Relaxed structures: BeY3CrS7

One point defect at a time was put into BeY3CrS7: S vacancy (site 3 of 3); S interstitial; Cu interstitial. The perfect cell has 24 atoms. Its lattice was held, and the atoms relaxed.

A neutral S vacancy (site 3 of 3) in BeY3CrS7 (P63), 24-atom cell, spin-polarized, not the ground state, relaxed in r2SCAN:
23
Lattice="0 0 6.0477 9.5788 0 0 -4.7894 8.2955 0" pbc="T T T"
Y 2.224 6.312 0.011
S 1.594 1.193 0.313
S 7.769 0.807 0.501
S 5.061 6.262 0.52
S 4.828 2.835 1.609
S 1.364 4.286 1.649
S 0.191 7.411 1.636
Cr 4.806 8.256 1.905
Be 0.475 5.736 2.709
Y 2.59 1.924 2.949
Y 6.597 1.276 3.004
Y 4.97 5.102 3.144
S -2.976 7.384 3.338
S -0.206 1.925 3.381
S 3.084 7.127 3.553
S 4.541 0.889 4.667
S 6.611 3.572 4.688
S 3.161 3.903 4.726
S -0.035 5.526 4.654
Cr 4.771 8.226 4.948
Be 4.785 2.807 5.531
Y -0.344 3.066 5.803
Y -1.778 7.269 5.82

A neutral S vacancy (site 3 of 3) in BeY3CrS7 (P63), 24-atom cell, spin-polarized, not the ground state, relaxed in PBEsol (doubtful):
23
Lattice="0 0 5.9756 9.3856 0 0 -4.6928 8.1282 0" pbc="T T T"
S 7.665 0.797 0.445
S 1.532 1.097 0.407
S 4.945 6.188 0.491
S 4.748 2.785 1.567
S 1.397 4.193 1.642
S 0.156 7.329 1.623
Cr 4.685 8.1 1.898
Be 0.559 5.678 2.685
Y 2.567 1.815 2.896
Y 6.477 1.277 2.96
Y 4.816 4.992 3.087
S -0.174 1.805 3.372
S 3.013 6.994 3.427
S -3.011 7.253 3.353
S 4.468 0.827 4.638
S 6.494 3.544 4.631
S -0.027 5.424 4.583
S 3.036 3.808 4.689
Cr 4.655 8.072 4.902
Be 4.688 2.75 5.447
Y -0.261 3.008 5.719
Y -1.798 7.044 5.755
Y 2.16 6.231 5.975

A neutral S interstitial in BeY3CrS7 (P63), 24-atom cell, spin-polarized, not the ground state, relaxed in r2SCAN:
25
Lattice="0 0 6.0477 9.5788 0 0 -4.7894 8.2955 0" pbc="T T T"
S 7.812 0.86 0.465
S 1.425 1.008 0.476
S 4.838 6.426 0.464
S 1.458 4.549 1.501
S 4.886 2.775 1.554
S -1.849 4.829 1.608
S 0.016 7.631 1.685
Cr 4.686 8.269 1.945
Be -0.089 5.633 2.403
Y 2.907 1.425 2.686
Y 5.205 5.043 2.868
Y 6.584 1.31 3.018
S -0.316 1.799 3.434
S 3.13 7.166 3.474
S -3.18 7.428 3.519
S 1.898 3.151 4.32
S -0.107 5.69 4.512
S 6.643 3.576 4.635
S 4.591 0.872 4.742
S 3.541 4.207 4.92
Cr 4.671 8.283 4.95
Be 4.958 2.768 5.529
Y -0.356 3.359 5.896
Y 1.964 6.564 5.992
Y -1.917 6.949 5.967

A neutral S interstitial in BeY3CrS7 (P63), 24-atom cell, spin-polarized, not the ground state, relaxed in PBEsol:
25
Lattice="0 0 5.9756 9.3856 0 0 -4.6928 8.1282 0" pbc="T T T"
S 7.633 0.854 0.429
S 1.389 1 0.417
S 4.751 6.284 0.42
S 4.814 2.719 1.532
S 1.495 4.406 1.531
S -1.825 4.711 1.624
S 0.021 7.486 1.68
Cr 4.593 8.096 1.898
Be -0.068 5.502 2.393
Y 2.794 1.449 2.614
Y 5.043 4.971 2.84
Y 6.463 1.281 2.999
S -0.265 1.789 3.354
S 3.058 6.996 3.403
S -3.095 7.279 3.44
S 1.827 3.083 4.314
S -0.086 5.554 4.476
S 6.526 3.542 4.584
S 4.469 0.832 4.683
S 3.457 4.16 4.915
Cr 4.58 8.116 4.859
Be 4.864 2.706 5.463
Y -0.366 3.258 5.878
Y 1.941 6.447 5.943
Y -1.895 6.799 5.891

A neutral Cu interstitial in BeY3CrS7 (P63), 24-atom cell, spin-polarized, not the ground state, relaxed in r2SCAN:
25
Lattice="0 0 6.0477 9.5788 0 0 -4.7894 8.2955 0" pbc="T T T"
S 7.836 0.91 0.537
S 1.611 1.081 0.516
S 4.807 6.38 0.491
S 4.838 2.736 1.531
S 1.496 4.551 1.472
S -1.868 4.773 1.66
S 0.03 7.599 1.715
Cr 0.017 0 1.995
Be -0.123 5.646 2.386
Y 5.101 5.004 2.941
Y 6.701 1.387 3.006
Y 2.953 1.49 2.956
S -0.03 1.943 3.533
S 3.187 7.237 3.533
S -3.058 7.353 3.549
Cu 1.25 3.873 3.622
S -0.047 5.541 4.545
S 3.294 3.734 4.551
S 6.585 3.54 4.675
S 4.78 0.665 4.769
Cr 0.01 0.009 5.032
Be 4.874 2.629 5.489
Y -0.433 3.268 6.042
Y 1.948 6.71 5.991
Y -1.941 6.92 6.026

A neutral Cu interstitial in BeY3CrS7 (P63), 24-atom cell, spin-polarized, not the ground state, relaxed in PBEsol:
25
Lattice="0 0 5.9756 9.3856 0 0 -4.6928 8.1282 0" pbc="T T T"
S 7.712 0.887 0.53
S 1.565 1.062 0.497
S 4.698 6.269 0.472
S 4.732 2.683 1.512
S 1.528 4.472 1.455
S -1.847 4.632 1.664
S 0.002 7.481 1.71
Cr -4.672 8.127 1.966
Be -0.114 5.528 2.355
Y 2.884 1.434 2.926
Y 4.95 4.921 2.901
Y 6.597 1.39 2.958
S -0.017 1.867 3.481
S 3.137 7.096 3.475
S -3.039 7.203 3.509
Cu 1.203 3.787 3.564
S 3.21 3.665 4.54
S -0.064 5.439 4.489
S 6.476 3.508 4.637
S 4.716 0.612 4.728
Cr 0.008 0.006 4.971
Be 4.789 2.567 5.425
Y 1.9 6.616 5.892
Y -0.375 3.189 5.972
Y -1.938 6.75 5.95
